Relaxed structures: WSSe

Sheets with different numbers of (0001) layers were taken from layered WSSe, stacked as in the bulk. Each sheet stands free in vacuum, and its atoms and in-plane lattice relaxed.

WSSe (P3m1), relaxed in r2SCAN+D3(BJ) (VASP):
{"group": "P3m1", "cell": {"a": 3.233, "c": 25.467}, "sites": [["S", "1b", "1/3", "2/3", 0.3114], ["S", "1b", "1/3", "2/3", 0.8113], ["S", "1c", "2/3", "1/3", 0.1914], ["S", "1c", "2/3", "1/3", 0.5614], ["Se", "1b", "1/3", "2/3", 0.4382], ["Se", "1b", "1/3", "2/3", 0.9381], ["Se", "1c", "2/3", "1/3", 0.0646], ["Se", "1c", "2/3", "1/3", 0.6881], ["W", "1b", "1/3", "2/3", 0.1313], ["W", "1b", "1/3", "2/3", 0.6214], ["W", "1c", "2/3", "1/3", 0.3714], ["W", "1c", "2/3", "1/3", 0.8713]]}

A sheet of WSSe (P3m1), 1 layer, relaxed in r2SCAN+D3(BJ) (VASP):
3
Lattice="3.236 0 0 -1.618 2.8024 0 0 0 16.2615" pbc="T T F"
Se 1.618 0.934 6.518
W 0 1.868 8.217
S 1.618 0.934 9.746

A sheet of WSSe (P3m1), 2 layers, relaxed in r2SCAN+D3(BJ) (VASP):
6
Lattice="3.2344 0 0 -1.6172 2.8011 0 0 0 22.4292" pbc="T T F"
Se 1.617 0.934 6.444
W 0 1.867 8.143
S 1.617 0.934 9.671
S 0 1.867 12.757
W 1.617 0.934 14.285
Se 0 1.867 15.985

A sheet of WSSe (P3m1), 2 layers, relaxed in PBE+D3(BJ) (VASP):
6
Lattice="3.219 0 0 -1.6095 2.7877 0 0 0 22.4292" pbc="T T F"
Se 1.61 0.929 6.487
W 0 1.858 8.208
S 1.61 0.929 9.749
S 0 1.858 12.679
W 1.61 0.929 14.22
Se 0 1.858 15.942

A sheet of WSSe (P3m1), 4 layers, relaxed in r2SCAN+D3(BJ) (VASP):
12
Lattice="3.2335 0 0 -1.6167 2.8003 0 0 0 34.8854" pbc="T T F"
Se 1.617 0.933 6.298
W 0 1.867 7.998
S 1.617 0.933 9.527
S 0 1.867 12.606
W 1.617 0.933 14.133
Se 0 1.867 15.833
S 1.617 0.933 18.978
W 0 1.867 20.506
Se 1.617 0.933 22.206
S 0 1.867 25.367
W 1.617 0.933 26.896
Se 0 1.867 28.596
